Relaxed structures from a DFT study of Na on Ti's site in Pb2ZrTiO6 (R3m)

They can include metastable forms and reference structures, such as a clean host or a free molecule. Learned potentials proposed many of the starting structures, and made any amorphous part.

A periodic cell (NaO36Pb12Ti5Zr6, charge -3), relaxed in r2SCAN:
60
Lattice="5.7339 -6.621 -4.7477 -2.867 8.2762 -4.7477 5.7339 6.621 4.7477" pbc="T T T"
Pb 2.873 1.667 -9.441
O 4.43 2.206 -7.767
Pb 2.882 4.889 -7.134
Na 2.93 1.662 -6.257
O 4.319 0.37 -5.251
O 7.03 5.59 -5.324
O 4.196 5.952 -5.319
O 6.046 -1.778 -5.183
O 2.764 3.554 -5.23
O 1.329 5.832 -5.19
Pb 2.887 -1.488 -4.857
Pb 0.378 3.208 -4.911
Pb 5.828 3.317 -4.804
Zr 5.724 -0.022 -3.862
Zr 8.711 4.879 -3.903
Zr 2.923 5.007 -3.811
O 8.32 6.595 -3.003
O 7.182 9.133 -2.987
O 1.627 -0.695 -2.888
O 7.422 -0.699 -2.889
O 5.632 1.718 -2.866
O 7.194 3.884 -2.911
O 4.509 4.206 -2.872
O 1.607 9.242 -2.904
O 4.342 -1.091 -2.824
O 1.471 3.973 -2.81
O 2.705 6.796 -2.836
O 4.292 8.968 -2.815
O -1.262 4.275 -2.725
Pb 2.784 1.643 -2.477
Pb 8.501 1.627 -2.464
Pb 6.024 6.869 -2.512
Pb -0.117 6.726 -2.427
Ti 2.898 -1.65 -1.49
Ti 8.604 -1.649 -1.499
Ti -0.013 3.317 -1.49
Ti 5.718 3.376 -1.521
Ti 2.888 8.242 -1.494
O 8.684 -0.018 -0.556
O 3.07 0.057 -0.649
O 1.396 2.312 -0.606
O 7.08 2.351 -0.596
O 4.257 2.624 -0.595
O 1.315 7.608 -0.571
O 2.896 9.938 -0.588
O 4.214 12.565 -0.558
O 9.984 2.617 -0.527
O 5.88 4.928 -0.518
O 6.847 7.568 -0.504
O 4.059 7.326 -0.397
Pb 5.702 -0.005 -0.053
Pb 2.798 4.969 -0.076
Zr 2.892 1.685 0.818
Zr 8.543 1.745 0.844
Zr 5.69 6.624 0.893
O 2.619 3.403 1.863
O 4.316 5.518 1.945
O 5.619 8.371 1.915
O 8.447 3.412 1.961
Pb 5.725 3.315 2.31

A periodic cell (NaO36Pb12Ti5Zr6, charge -1), relaxed in r2SCAN:
60
Lattice="5.7339 -6.621 -4.7477 -2.867 8.2762 -4.7477 5.7339 6.621 4.7477" pbc="T T T"
O 4.25 2.583 -7.768
Pb 3.115 4.686 -7.266
Na 3.019 1.642 -6.265
O 5.511 -1.534 -5.36
O 2.698 3.558 -5.255
O 7.172 5.776 -5.247
O 4.333 5.911 -5.232
O 1.376 5.998 -5.143
Pb 0.316 3.576 -5.049
Pb 3.05 -1.816 -4.908
Pb 6.021 3.235 -4.914
O 2.08 0.529 -4.608
Zr 3.029 5.03 -3.9
Zr 5.902 -0.12 -3.837
O 4.113 -0.796 -2.974
O 5.527 1.682 -2.955
O 7.174 8.929 -3.044
O 7.335 -0.9 -2.863
O 7.087 3.947 -2.926
O 1.277 4.208 -2.871
O 1.534 8.98 -2.946
O 8.474 6.493 -2.791
Pb 6.138 6.74 -2.754
O 4.258 8.939 -2.811
O 4.343 4.105 -2.739
Pb 0.32 6.617 -2.685
O 2.705 6.664 -2.68
Pb 8.89 1.714 -2.545
Pb 3.093 1.785 -2.509
Ti 2.934 -1.565 -1.557
Ti 5.826 3.391 -1.554
Ti 8.68 -1.651 -1.505
Ti 0.092 3.343 -1.548
Ti 2.966 8.257 -1.522
O 2.85 0.099 -0.654
O 8.636 -0.009 -0.599
O 7.122 2.415 -0.554
O 1.173 7.553 -0.587
O 6.713 7.752 -0.648
O 2.689 9.868 -0.563
O 4.378 2.54 -0.544
O 10.052 2.539 -0.496
O 1.465 2.702 -0.503
O 5.795 4.966 -0.544
O 4.37 12.371 -0.471
O 4.063 7.384 -0.313
Pb 3.16 5.011 -0.189
Pb 5.811 0.099 -0.1
Pb 0.106 0.022 0.004
Zr 2.985 1.72 0.815
Zr 8.619 1.682 0.823
Zr 3.005 11.524 0.821
Zr 5.848 6.635 0.921
O 4.306 5.589 1.87
O 4.313 10.514 1.919
O 8.696 3.32 2.008
O 2.847 3.351 1.998
O 7.101 5.48 2.049
O 5.731 8.259 2.098
Pb 5.821 3.513 2.262

A periodic cell (NaO36Pb12Ti5Zr6, charge +1), relaxed in r2SCAN:
60
Lattice="5.7339 -6.621 -4.7477 -2.867 8.2762 -4.7477 5.7339 6.621 4.7477" pbc="T T T"
O 4.075 2.703 -7.881
Na 2.846 1.737 -6.35
O 2.396 3.69 -5.397
O 5.63 -1.69 -5.275
O 7.12 5.865 -5.251
O 4.315 5.789 -5.226
O 1.276 6.211 -5.013
O 4.228 0.917 -4.925
Pb 5.864 3.112 -4.917
Pb 0.11 3.398 -4.943
Pb 2.903 -1.682 -4.775
Pb 8.495 8.255 -4.742
O 2.927 0.938 -4.283
Zr 8.635 4.884 -3.9
Zr 2.846 4.997 -3.939
Zr 5.789 -0.092 -3.795
O 0.587 1.709 -3.006
O 6.842 4.109 -3.016
O 6.932 8.8 -2.961
O 7.336 -0.98 -2.908
O 4.029 3.674 -2.862
O 1.16 4.337 -2.9
O 1.353 8.868 -2.938
O 4.04 9.178 -2.856
O 4.262 -0.966 -2.79
Pb 5.969 6.549 -2.813
O 8.351 6.466 -2.773
O 3.028 -3.304 -2.731
O 5.922 1.642 -2.746
O 2.836 6.687 -2.717
Pb 5.665 -3.503 -2.609
Pb 0.246 6.631 -2.616
Pb 8.503 1.537 -2.498
Pb 2.768 1.904 -2.334
Ti 2.861 -1.61 -1.555
Ti 8.553 -1.694 -1.486
Ti 5.796 3.331 -1.545
Ti -0.083 3.4 -1.545
Ti 2.954 8.235 -1.519
O 2.717 0.236 -0.866
O 1.637 2.787 -0.693
O 5.751 5.063 -0.659
O 8.402 0.027 -0.612
O 4.397 2.432 -0.574
O 7.252 2.684 -0.585
O 2.589 9.912 -0.608
O 10.21 2.328 -0.505
O 1.351 7.436 -0.533
O 4.367 7.61 -0.464
O 4.295 12.368 -0.507
Pb 2.834 4.943 -0.154
Pb 5.623 0.005 -0.137
Zr 8.508 1.641 0.848
Zr 2.889 1.711 0.848
Zr 5.671 6.54 0.898
O 7.177 5.501 1.8
O 3.037 3.437 1.883
O 4.246 10.447 1.946
O 4.26 5.886 1.996
Pb 5.71 3.327 2.314

A periodic cell (NaO36Pb12Ti5Zr6, charge -2, atomic moments summing to 0.9 μB), relaxed in r2SCAN:
60
Lattice="5.7339 -6.621 -4.7477 -2.867 8.2762 -4.7477 5.7339 6.621 4.7477" pbc="T T T"
O 4.531 2.017 -7.782
O 1.574 2.699 -7.756
Pb 2.805 4.9 -7.165
Na 2.917 1.648 -6.279
O 7.037 5.546 -5.361
O 4.353 0.351 -5.292
O 6.064 -1.751 -5.206
O 2.806 3.564 -5.241
O 1.338 5.83 -5.217
O 4.226 5.98 -5.247
Pb 2.945 -1.556 -4.862
Pb 0.355 3.206 -4.934
Pb 5.762 3.348 -4.809
Pb 8.56 8.254 -4.714
Zr 8.667 4.904 -3.913
Zr 5.768 -0.021 -3.835
Zr 2.891 5.01 -3.818
O 8.201 6.615 -3.027
O 4.328 -1.086 -2.879
O 1.616 -0.696 -2.852
O 7.164 3.869 -2.915
O 4.471 4.233 -2.855
O 1.647 9.313 -2.901
O 7.412 -0.711 -2.847
O 5.497 1.709 -2.833
O 1.436 3.946 -2.818
O 2.559 6.798 -2.819
O 4.329 8.896 -2.8
O -1.275 4.411 -2.684
Pb 2.921 1.639 -2.486
Pb 8.654 1.644 -2.464
Pb 5.92 6.734 -2.455
Pb -0.087 6.651 -2.365
Ti 2.859 -1.653 -1.494
Ti 8.584 -1.657 -1.49
Ti 0.03 3.307 -1.479
Ti 5.74 3.358 -1.51
Ti 2.892 8.263 -1.472
O 3.137 0.079 -0.685
O 8.755 -0.008 -0.552
O 1.345 2.29 -0.561
O 7.049 2.362 -0.566
O 4.221 2.658 -0.585
O 9.927 2.687 -0.568
O 5.868 4.961 -0.55
O 1.292 7.655 -0.556
O 2.986 9.941 -0.571
O 6.805 7.593 -0.51
O 4.233 12.61 -0.501
O 4.044 7.299 -0.414
Pb 5.684 -0.012 -0.074
Pb 2.864 4.952 -0.057
Zr 2.896 1.665 0.817
Zr 8.543 1.715 0.861
Zr 5.721 6.617 0.927
O 2.603 3.36 1.888
O 4.3 5.512 1.919
O 5.484 8.39 1.919
O 8.432 3.393 1.983
Pb 5.682 3.284 2.28

A periodic cell (NaO36Pb12Ti5Zr6, atomic moments summing to 0.9 μB), relaxed in r2SCAN:
60
Lattice="5.7339 -6.621 -4.7477 -2.867 8.2762 -4.7477 5.7339 6.621 4.7477" pbc="T T T"
O 4.052 2.64 -7.859
Pb 2.928 4.731 -7.26
Na 2.816 1.679 -6.314
O 4.694 1.105 -5.34
O 4.1 5.903 -5.319
O 5.743 -1.673 -5.221
O 2.501 3.52 -5.221
O 6.9 5.727 -5.189
Pb 6 3.418 -5.03
O 1.127 5.941 -4.969
Pb 0.136 3.425 -4.894
Pb 8.507 8.251 -4.682
O 3.634 0.541 -4.601
Zr 2.915 4.925 -3.863
Zr 8.665 4.934 -3.909
Zr 5.666 -0.092 -3.806
O 1.627 -0.659 -3.081
O 0.233 1.775 -2.988
O 7.107 3.894 -3.003
O 7.284 -0.861 -2.91
O 6.885 8.868 -2.862
O 3.996 9.221 -2.928
O 4.407 4.083 -2.823
O 1.315 4.287 -2.753
O 8.282 6.518 -2.811
O 2.778 6.755 -2.805
Pb 0.28 6.562 -2.656
Pb 5.88 6.59 -2.748
O 1.278 8.949 -2.731
O 5.798 1.599 -2.624
Pb 8.316 1.639 -2.581
O 4.402 -1.058 -2.544
Pb 2.569 1.596 -2.492
Ti 5.654 3.282 -1.585
Ti 8.517 -1.66 -1.54
Ti 2.896 -1.62 -1.531
Ti -0.088 3.333 -1.506
Ti 2.906 8.221 -1.504
O 2.736 0.107 -0.651
O 5.982 5.153 -0.659
O 2.716 9.978 -0.651
O 8.342 0.018 -0.584
O 1.506 2.641 -0.629
O 7.235 2.676 -0.593
O 4.474 7.605 -0.597
O 4.128 12.508 -0.609
O 10.133 2.401 -0.483
O 4.393 2.642 -0.405
O 1.601 7.442 -0.388
Pb 5.739 -0.119 -0.197
Pb 2.604 4.842 -0.188
Pb 8.351 4.802 -0.199
Zr 2.887 1.65 0.83
Zr 8.507 1.652 0.827
Zr 5.535 6.551 0.889
O 2.699 3.393 1.935
O 8.445 3.419 1.938
O 4.367 10.673 1.939
O 4.235 5.719 2.024
Pb 5.839 3.207 2.235

A periodic cell (NaO36Pb12Ti5Zr6, charge +2, atomic moments summing to 0.9 μB), relaxed in r2SCAN:
60
Lattice="5.7339 -6.621 -4.7477 -2.867 8.2762 -4.7477 5.7339 6.621 4.7477" pbc="T T T"
O 4.066 2.72 -7.862
Na 2.827 1.733 -6.36
O 2.353 3.686 -5.402
O 5.579 -1.677 -5.279
O 4.317 5.755 -5.237
O 7.13 5.894 -5.233
O 1.284 6.227 -5.003
O 4.232 0.964 -4.906
Pb 5.885 3.082 -4.894
Pb 0.089 3.396 -4.907
Pb 8.489 8.264 -4.75
O 2.952 0.978 -4.286
Zr 8.643 4.892 -3.911
Zr 2.846 5.003 -3.939
Zr 5.801 -0.111 -3.781
O 0.606 1.723 -3.019
O 6.838 4.104 -3.023
O 1.353 8.846 -2.952
O 6.932 8.78 -2.989
O 7.33 -1.027 -2.919
O 4.025 3.668 -2.867
O 1.157 4.352 -2.89
O 4.029 9.187 -2.852
O 4.27 -0.963 -2.778
Pb 5.977 6.537 -2.819
O 8.362 6.451 -2.753
O 3.048 -3.307 -2.741
O 5.925 1.633 -2.739
O 2.864 6.679 -2.706
Pb 5.634 -3.51 -2.603
Pb 0.242 6.627 -2.616
Pb 8.526 1.542 -2.499
Pb 2.768 1.917 -2.307
Ti 2.865 -1.605 -1.559
Ti 8.554 -1.699 -1.482
Ti 5.794 3.324 -1.546
Ti -0.081 3.406 -1.541
Ti 2.958 8.228 -1.529
O 2.721 0.246 -0.862
O 1.626 2.801 -0.675
O 5.745 5.063 -0.658
O 8.38 0.021 -0.619
O 4.391 2.437 -0.573
O 7.256 2.697 -0.583
O 2.56 9.925 -0.628
O 10.202 2.322 -0.526
O 1.341 7.444 -0.534
O 4.376 7.638 -0.456
O 4.304 12.365 -0.51
Pb 5.604 0.005 -0.16
Pb 2.871 4.926 -0.153
Pb 8.622 4.895 -0.053
Zr 8.49 1.628 0.85
Zr 2.884 1.707 0.862
Zr 5.677 6.544 0.894
O 7.201 5.529 1.797
O 3.091 3.43 1.891
O 4.254 10.429 1.919
O 4.264 5.905 1.998
Pb 5.699 3.317 2.306

A periodic cell (NaO36Pb12Ti5Zr6, charge +3), relaxed in r2SCAN:
60
Lattice="5.7339 -6.621 -4.7477 -2.867 8.2762 -4.7477 5.7339 6.621 4.7477" pbc="T T T"
Pb 2.826 1.723 -9.269
O 3.306 0.141 -7.872
O 3.848 3.202 -7.782
Pb 2.861 5.055 -6.968
Na 2.825 1.747 -6.209
O 4.613 0.854 -5.256
O 2.423 3.78 -5.327
O 1.761 6.515 -5.251
O 5.588 -1.832 -5.243
O 4.501 5.499 -5.247
O 7.345 6.379 -5.227
Pb 2.872 -1.397 -4.969
Pb 0.09 3.269 -4.876
Pb 5.738 3.127 -4.835
Pb 2.864 8.32 -4.598
Zr 8.695 4.895 -3.903
Zr 5.666 -0.044 -3.811
Zr 2.963 5.011 -3.744
O 6.934 8.638 -3.116
O 0.275 1.671 -2.86
O 1.285 4.233 -2.868
O 3.105 6.857 -2.863
O 1.307 8.823 -2.866
O 4.064 9.352 -2.92
O 6.875 -1.542 -2.84
O 3.98 -0.577 -2.808
O 6.069 1.692 -2.83
O 7.042 4.317 -2.775
O 3.568 -3.285 -2.74
O 4.272 3.842 -2.746
Pb 2.846 1.718 -2.601
Pb 8.612 1.653 -2.55
Pb -0.049 6.617 -2.453
Pb 5.85 6.644 -2.495
Ti 8.604 -1.675 -1.48
Ti 2.744 -1.544 -1.507
Ti 0.126 3.3 -1.537
Ti 5.853 3.319 -1.505
Ti 2.856 8.242 -1.389
O 1.771 2.721 -0.695
O 7.838 -0.015 -0.632
O 2.587 9.963 -0.554
O 4.605 12.08 -0.591
O 4.649 1.875 -0.493
O 10.382 1.884 -0.544
O 7.409 2.783 -0.521
O 7.065 6.988 -0.499
O 4.341 7.592 -0.498
O 2.153 -0.041 -0.408
O 1.635 7.26 -0.403
O 5.393 4.685 -0.344
Pb 2.832 5.014 -0.134
Zr 8.604 1.774 0.838
Zr 2.854 1.762 0.854
Zr 5.679 6.573 0.91
O 7.115 5.413 1.942
O 3.836 5.991 1.902
O 3.216 3.382 1.979
O 4.289 10.533 1.97
Pb 5.709 3.294 2.183

A periodic cell (NaO36Pb12Ti5Zr6, charge +1), relaxed in r2SCAN:
60
Lattice="5.7339 -6.621 -4.7477 -2.867 8.2762 -4.7477 5.7339 6.621 4.7477" pbc="T T T"
Pb 2.87 1.637 -9.457
O 4.025 2.878 -7.864
O 3.701 -0.09 -7.701
Na 2.935 1.627 -6.225
O 4.96 1.055 -5.353
O 5.396 -1.606 -5.326
O 4.342 5.741 -5.287
O 2.499 3.595 -5.204
O 7.207 5.952 -5.162
O 1.402 6.185 -5.164
Pb 0.142 3.463 -5.029
Pb 5.74 3.287 -4.868
Zr 8.648 4.851 -3.896
Zr 5.71 -0.076 -3.795
Zr 2.906 5.043 -3.846
O 7.209 -1.136 -2.917
O 5.999 1.757 -2.858
O 1.029 4.734 -2.877
O 3.205 6.839 -2.894
O 6.951 8.754 -2.948
O 4.073 -0.676 -2.834
O 4.218 3.91 -2.809
O 1.103 8.499 -2.757
O 4.004 9.325 -2.792
O 3.087 -3.292 -2.725
O 0.39 1.809 -2.715
O 7.043 4.357 -2.69
Pb 5.708 -3.446 -2.478
Pb 8.524 1.626 -2.53
Pb 2.891 1.698 -2.488
Pb 5.849 6.633 -2.473
Pb 0.052 6.577 -2.27
Ti 2.844 -1.629 -1.488
Ti -0.109 3.343 -1.52
Ti 5.67 3.279 -1.495
Ti 3.03 8.218 -1.505
Ti 8.621 -1.65 -1.404
O 8.34 0.034 -0.593
O 2.521 0.1 -0.637
O 4.452 2.176 -0.566
O 1.787 3.131 -0.624
O 1.835 6.751 -0.565
O 4.373 12.139 -0.623
O 7.173 2.748 -0.472
O 7.115 6.904 -0.511
O 4.434 7.705 -0.473
O 10.236 2.348 -0.436
O 5.055 4.859 -0.407
O 2.503 9.752 -0.435
Pb 8.51 4.995 -0.152
Pb 5.766 -0.09 -0.125
Pb 2.902 4.916 0.157
Zr 2.907 1.596 0.844
Zr 8.571 1.682 0.875
Zr 5.756 6.717 0.95
O 3.151 3.395 1.875
O 7.067 5.476 1.885
O 4.047 5.943 1.896
O 4.239 10.368 1.947
Pb 5.82 3.401 2.196

A periodic cell (NaO36Pb12Ti5Zr6, charge -1), relaxed in r2SCAN:
60
Lattice="5.7339 -6.621 -4.7477 -2.867 8.2762 -4.7477 5.7339 6.621 4.7477" pbc="T T T"
O 4.499 2.022 -7.823
O 1.83 3.241 -7.722
Pb 2.899 4.993 -6.971
Na 2.873 1.679 -6.267
O 6.944 5.485 -5.389
O 3.216 3.641 -5.308
O 1.325 5.619 -5.283
O 4.12 6.131 -5.325
O 6.075 -1.784 -5.246
O 4.311 0.363 -5.153
Pb 2.977 -1.578 -4.934
Pb 5.646 3.34 -4.881
Zr 5.84 -0.013 -3.86
Zr 8.556 4.937 -3.911
Zr 2.84 5.007 -3.773
O 8.137 6.679 -3.05
O 7.903 -3.334 -2.86
O 4.67 -1.487 -2.861
O 1.756 -0.636 -2.885
O 7.523 -0.647 -2.856
O 1.423 3.896 -2.88
O 2.692 6.815 -2.852
O 7.152 3.882 -2.85
O 4.445 4.196 -2.848
O -1.342 4.318 -2.791
O 1.615 9.336 -2.847
O 5.511 1.627 -2.739
O 4.456 8.937 -2.738
Pb 2.922 1.668 -2.519
Pb 8.672 1.783 -2.532
Pb -0.13 6.631 -2.431
Pb 5.806 6.663 -2.449
Ti 2.817 -1.711 -1.491
Ti 8.611 -1.543 -1.47
Ti 0.03 3.313 -1.492
Ti 5.742 3.327 -1.49
Ti 2.877 8.24 -1.466
O 3.218 0.017 -0.699
O 1.345 2.226 -0.65
O 9.9 2.707 -0.629
O 7.065 2.372 -0.493
O 4.223 2.68 -0.514
O 5.859 4.946 -0.536
O 1.328 7.603 -0.543
O 6.749 7.607 -0.533
O 3.06 9.916 -0.54
O 4.223 12.656 -0.492
O 8.833 -0.016 -0.433
O 4.036 7.258 -0.403
Pb 5.744 0.042 -0.086
Pb 2.898 4.992 -0.079
Pb 5.761 9.805 -0.117
Pb 0.025 0.031 0.001
Zr 2.856 1.624 0.795
Zr 8.591 1.78 0.867
Zr 5.769 6.587 0.912
O 8.286 3.455 1.943
O 4.33 5.398 1.915
O 5.442 8.352 1.875
Pb 5.699 3.219 2.237

A periodic cell (NaO36Pb12Ti5Zr6, charge +1), relaxed in HSE06:
60
Lattice="5.7339 -6.621 -4.7477 -2.867 8.2762 -4.7477 5.7339 6.621 4.7477" pbc="T T T"
O 4.086 2.699 -7.917
Na 2.87 1.735 -6.358
O 2.39 3.701 -5.396
O 5.657 -1.685 -5.277
O 7.094 5.84 -5.266
O 4.308 5.799 -5.223
O 1.256 6.205 -5.04
O 4.235 0.918 -4.895
Pb 5.88 3.107 -4.881
Pb 0.118 3.4 -4.901
Pb 2.903 -1.684 -4.729
Pb 8.498 8.285 -4.737
O 2.957 0.943 -4.275
Zr 8.639 4.879 -3.897
Zr 2.84 4.994 -3.934
Zr 5.787 -0.082 -3.772
O 0.598 1.695 -3.059
O 6.846 4.101 -3.011
O 6.958 8.816 -2.991
O 1.343 8.888 -2.962
O 7.336 -0.961 -2.898
O 3.987 3.645 -2.882
O 1.148 4.347 -2.924
O 4.049 9.155 -2.854
O 4.269 -1.003 -2.813
Pb 6.006 6.537 -2.823
O 8.336 6.466 -2.805
O 5.936 1.642 -2.738
O 2.808 6.699 -2.737
Pb 5.666 -3.509 -2.584
Pb 0.269 6.648 -2.584
Pb 8.505 1.531 -2.457
Pb 2.739 1.907 -2.357
Ti 8.539 -1.699 -1.469
Ti 2.866 -1.611 -1.546
Ti 5.805 3.318 -1.515
Ti -0.097 3.431 -1.53
Ti 2.967 8.227 -1.499
O 2.748 0.253 -0.91
O 1.63 2.784 -0.732
O 5.76 5.055 -0.671
O 8.422 0.016 -0.61
O 4.402 2.457 -0.575
O 7.242 2.668 -0.577
O 2.609 9.902 -0.61
O 10.201 2.354 -0.533
O 1.358 7.44 -0.534
O 4.338 7.584 -0.472
O 4.279 12.379 -0.52
Pb 5.617 0.001 -0.085
Pb 2.832 4.944 -0.1
Zr 2.888 1.732 0.831
Zr 8.496 1.634 0.872
Zr 5.673 6.52 0.89
O 7.171 5.5 1.789
O 2.989 3.439 1.873
O 4.261 10.474 1.938
O 8.738 3.323 2.001
O 4.261 5.86 1.972
Pb 5.713 3.331 2.347

A periodic cell (NaO36Pb12Ti5Zr6, charge -1), relaxed in HSE06:
60
Lattice="5.7339 -6.621 -4.7477 -2.867 8.2762 -4.7477 5.7339 6.621 4.7477" pbc="T T T"
O 4.239 2.61 -7.783
Pb 3.116 4.689 -7.231
Na 3.035 1.641 -6.273
O 5.529 -1.559 -5.343
O 7.174 5.773 -5.286
O 2.698 3.559 -5.245
O 4.344 5.89 -5.237
O 1.366 5.978 -5.179
Pb 0.333 3.572 -5
Pb 3.065 -1.834 -4.853
Pb 6.036 3.208 -4.869
Pb -2.78 8.314 -4.711
O 2.055 0.527 -4.625
Zr 3.043 5.02 -3.89
Zr 5.907 -0.133 -3.826
O 4.122 -0.807 -2.97
O 5.526 1.672 -2.984
O 7.153 8.944 -3.041
O 7.33 -0.905 -2.852
O 7.074 3.967 -2.928
O 1.271 4.226 -2.878
O 8.455 6.518 -2.853
O 1.506 8.983 -2.946
O 4.227 8.954 -2.827
O 4.344 4.097 -2.746
Pb 0.355 6.608 -2.653
O 2.697 6.683 -2.726
Pb 6.157 6.744 -2.745
Pb 8.912 1.737 -2.516
Pb 3.126 1.769 -2.495
Ti 8.675 -1.652 -1.491
Ti 2.938 -1.561 -1.535
Ti 0.098 3.343 -1.542
Ti 5.828 3.403 -1.533
Ti 2.973 8.259 -1.511
O 2.876 0.083 -0.653
O 8.639 -0.026 -0.6
O 7.125 2.421 -0.579
O 4.378 2.527 -0.558
O 1.185 7.522 -0.589
O 6.725 7.729 -0.644
O 10.048 2.521 -0.517
O 1.453 2.678 -0.547
O 5.794 4.949 -0.539
O 2.693 9.846 -0.548
O 4.375 12.35 -0.485
O 4.064 7.375 -0.368
Pb 5.78 0.093 -0.057
Pb 3.165 5.025 -0.134
Zr 2.977 1.735 0.823
Zr 8.598 1.671 0.826
Zr 3.006 11.519 0.818
Zr 5.856 6.645 0.93
O 4.298 5.62 1.856
O 4.305 10.542 1.924
O 8.665 3.335 1.951
O 2.842 3.374 1.959
O 7.09 5.505 2.067
O 5.717 8.289 2.053
Pb 5.845 3.541 2.279

A periodic cell (NaO36Pb12Ti5Zr6, charge -2, net moment 1 μB), relaxed in HSE06:
60
Lattice="5.7339 -6.621 -4.7477 -2.867 8.2762 -4.7477 5.7339 6.621 4.7477" pbc="T T T"
O 1.576 2.699 -7.788
Pb 2.783 4.905 -7.13
Na 2.917 1.648 -6.272
O 7.049 5.598 -5.367
O 4.359 0.346 -5.293
O 1.338 5.845 -5.253
O 6.056 -1.754 -5.222
O 2.773 3.577 -5.245
O 4.247 5.972 -5.242
Pb 0.341 3.198 -4.882
Pb 2.945 -1.551 -4.813
Pb 5.777 3.354 -4.753
Pb 8.567 8.242 -4.697
Zr 8.677 4.915 -3.906
Zr 5.763 -0.018 -3.822
Zr 2.884 4.991 -3.806
O 8.203 6.616 -3.047
O -1.134 8.573 -3.028
O 4.298 -1.041 -2.891
O 7.388 -0.753 -2.858
O 1.585 -0.719 -2.869
O 5.543 1.719 -2.856
O 7.169 3.904 -2.91
O 4.463 4.204 -2.866
O 1.67 9.32 -2.928
O 1.439 3.935 -2.826
O 2.52 6.79 -2.845
O 4.324 8.895 -2.825
O -1.232 4.481 -2.712
Pb 2.938 1.627 -2.459
Pb 8.656 1.637 -2.424
Pb 5.935 6.723 -2.447
Pb -0.084 6.654 -2.294
Ti 2.857 -1.658 -1.483
Ti 8.576 -1.654 -1.474
Ti 0.047 3.313 -1.465
Ti 5.745 3.361 -1.488
Ti 2.887 8.266 -1.474
O 3.104 0.073 -0.695
O 8.735 -0.003 -0.578
O 1.352 2.31 -0.559
O 7.067 2.39 -0.572
O 4.24 2.619 -0.595
O 9.933 2.682 -0.607
O 5.828 4.949 -0.562
O 1.281 7.619 -0.602
O 2.937 9.927 -0.569
O 6.792 7.59 -0.515
O 4.231 12.577 -0.548
O 4.03 7.316 -0.449
Pb 5.685 -0.025 -0.021
Pb 2.861 4.949 -0.012
Zr 2.914 1.657 0.829
Zr 8.542 1.716 0.863
Zr 5.72 6.631 0.925
O 2.636 3.344 1.883
O 8.468 3.403 1.949
O 4.28 5.547 1.902
O 5.485 8.401 1.902
Pb 5.665 3.306 2.302

A periodic cell (NaO36Pb12Ti5Zr6, charge -3), relaxed in HSE06:
60
Lattice="5.7339 -6.621 -4.7477 -2.867 8.2762 -4.7477 5.7339 6.621 4.7477" pbc="T T T"
Pb 2.863 1.657 -9.418
O 4.385 2.275 -7.769
Pb 2.882 4.914 -7.08
Na 2.928 1.681 -6.234
O 7.066 5.653 -5.356
O 4.359 0.41 -5.26
O 4.238 5.889 -5.323
O 5.969 -1.788 -5.198
O 2.708 3.581 -5.237
O 1.367 5.902 -5.219
Pb 2.928 -1.463 -4.797
Pb 0.357 3.177 -4.849
Pb 5.819 3.328 -4.73
Pb 2.856 8.277 -4.732
Zr 8.71 4.869 -3.908
Zr 5.74 -0.012 -3.842
Zr 2.908 5.002 -3.792
O 8.373 6.593 -3.007
O 7.151 9.069 -3.01
O 7.377 -0.779 -2.895
O 5.698 1.731 -2.892
O 7.145 3.959 -2.927
O 4.455 4.137 -2.873
O 1.56 9.156 -2.927
O 4.284 -1.001 -2.847
O 1.414 4.038 -2.83
O 2.784 6.798 -2.85
O 4.251 9.027 -2.846
O -1.312 4.191 -2.742
Pb 6.071 6.862 -2.519
Pb 2.802 1.626 -2.427
Pb 8.565 1.642 -2.408
Pb -0.12 6.77 -2.398
Ti 2.902 -1.663 -1.483
Ti 8.603 -1.645 -1.493
Ti -0.011 3.332 -1.483
Ti 5.722 3.381 -1.498
Ti 2.89 8.225 -1.482
O 2.971 0.05 -0.669
O 8.62 -0.007 -0.596
O 1.447 2.384 -0.636
O 7.135 2.422 -0.616
O 4.301 2.546 -0.617
O 10.015 2.541 -0.561
O 1.345 7.532 -0.601
O 2.847 9.938 -0.612
O 4.243 12.492 -0.581
O 5.807 4.923 -0.541
O 6.854 7.522 -0.514
O 4.086 7.387 -0.423
Pb 2.787 4.965 -0.016
Zr 2.895 1.683 0.814
Zr 8.544 1.753 0.852
Zr 5.694 6.609 0.9
O 2.709 3.4 1.846
O 7.314 5.847 1.838
O 4.26 5.587 1.919
O 5.676 8.364 1.89
O 8.542 3.404 1.962
Pb 5.704 3.322 2.352

A periodic cell (NaO36Pb12Ti5Zr6, charge -2, net moment 1 μB), relaxed in HSE06:
60
Lattice="5.7339 -6.621 -4.7477 -2.867 8.2762 -4.7477 5.7339 6.621 4.7477" pbc="T T T"
Pb 2.855 1.677 -9.438
O 4.484 2.087 -7.809
O 1.692 2.937 -7.769
Pb 2.881 4.917 -7.074
Na 2.9 1.653 -6.262
O 6.993 5.539 -5.389
O 2.944 3.619 -5.297
O 4.193 6.036 -5.293
O 6.033 -1.794 -5.226
O 4.33 0.358 -5.2
O 1.306 5.787 -5.207
Pb 2.98 -1.547 -4.833
Pb 0.215 3.169 -4.844
Pb 5.728 3.348 -4.782
Zr 8.641 4.906 -3.917
Zr 5.797 -0.005 -3.841
Zr 2.868 5.006 -3.793
O 8.203 6.621 -3.037
O 4.487 -1.282 -2.852
O 1.691 -0.677 -2.911
O 7.467 -0.696 -2.87
O 1.426 3.936 -2.865
O 7.149 3.876 -2.929
O 4.461 4.191 -2.878
O 1.621 9.278 -2.904
O 5.548 1.68 -2.809
O -1.325 4.26 -2.783
O 2.714 6.804 -2.847
O 4.377 8.944 -2.786
Pb 2.865 1.636 -2.472
Pb 8.657 1.747 -2.468
Pb -0.122 6.682 -2.393
Pb 5.89 6.666 -2.437
Ti 2.861 -1.706 -1.473
Ti 8.594 -1.598 -1.467
Ti 0.012 3.321 -1.478
Ti 5.73 3.333 -1.49
Ti 2.892 8.228 -1.459
O 3.135 0.046 -0.71
O 1.373 2.279 -0.643
O 7.087 2.397 -0.563
O 4.253 2.644 -0.567
O 9.941 2.657 -0.613
O 5.854 4.949 -0.585
O 1.331 7.59 -0.563
O 2.978 9.917 -0.582
O 8.766 -0.021 -0.507
O 6.773 7.588 -0.534
O 4.223 12.585 -0.543
O 4.048 7.296 -0.416
Pb 5.713 -0.012 -0.026
Pb 2.85 4.968 -0.017
Zr 2.876 1.639 0.811
Zr 8.55 1.746 0.868
Zr 5.741 6.593 0.914
O 2.415 3.333 1.866
O 4.316 5.456 1.899
O 5.522 8.352 1.878
O 8.368 3.42 1.956
Pb 5.703 3.241 2.297
